In5Al3PAs7 (Pmm2)

This crystal was built from In5Ga3PAs7 (Pmm2; itself made from InAs by substitution) by replacing Ga by Al.

Method
VASP relaxed the cell in HSE06, with PBE PAW potentials (Al, P, As, In_d), a 450 eV cutoff, Gaussian smearing of 0.02 eV, 25% exact exchange screened at 0.2 1/Å, and energies, forces and stresses corrected to twice the k-points along each axis by r2SCAN's change. A copy was also relaxed with r2SCAN (VASP) and the machine-learned potential SevenNet-0.

Computing times, on virtual CPUs of a shared AMD EPYC server
Method | k-points | One run
HSE06 (VASP) | 4×2×1 | 7.1 min on 16 CPUs
r2SCAN (VASP) | 7×3×2 | 2.5 min on 8 CPUs
OFR2 (VASP) | 7×3×2 | 4.4 min on 4 CPUs
TPSSh (VASP) | 4×2×1 | 2.7 min on 16 CPUs
SevenNet-0 | n/a | 1.1 s on 1 CPU
One run is the wall time to compute the 16-atom cell from scratch, at fixed geometry with those k-points, plus any analysis of its bands, orbitals and charges, which differs between methods. Semilocal runs correct the energies, forces and stresses of HSE06 (VASP) for a coarse k-mesh, and a single run's time leaves them out.

The formation energy's elemental references include orthorhombic P. The HSE06 k-mesh is coarse, which can put its gap about 0.1 eV off.

Properties
Method | Band gap (eV) | Formation energy (eV/atom) | Volume per atom (Å³) | Bulk modulus (GPa)
HSE06 | 1.25 | −0.453 | 25.84 | n/a
r2SCAN | 0.92 | −0.465 | 25.88 | n/a
SevenNet-0 | n/a | −0.324 | 26.74 | 51

In HSE06 the gap is direct; the valence edge is mainly As p; the conduction edge is mainly As s and In s. Local-orbital WC in the program GPAW disagrees on the band gap, giving 0.37 eV. PBEsol in the program VASP disagrees on the band gap, giving 0.40 eV. The tight-binding model GFN1-xTB has no result, as it failed a test of convergence.

Stability
At 0 K, SevenNet-0 finds no imaginary vibration in a supercell of 32 atoms.

Structure
The crystal is orthorhombic (Pmm2). Its primitive cell in POSCAR format:
In5Al3PAs7
1.0
4.1819 0 0
0 8.3513 0
0 0 11.8382
P Al As In
1 3 7 5
Direct
0.5 0.5 0.2308
0.5 0.7475 0.1235
0 0 0.8865
0.5 0.2525 0.1235
0 0.7595 0.0098
0 0.7491 0.4957
0 0.2509 0.4957
0.5 0.5 0.7544
0.5 0 0.7698
0 0.2405 0.0098
0.5 0 0.2342
0 0.5 0.3594
0.5 0.7546 0.6285
0.5 0.2454 0.6285
0 0.5 0.8843
0 0 0.3658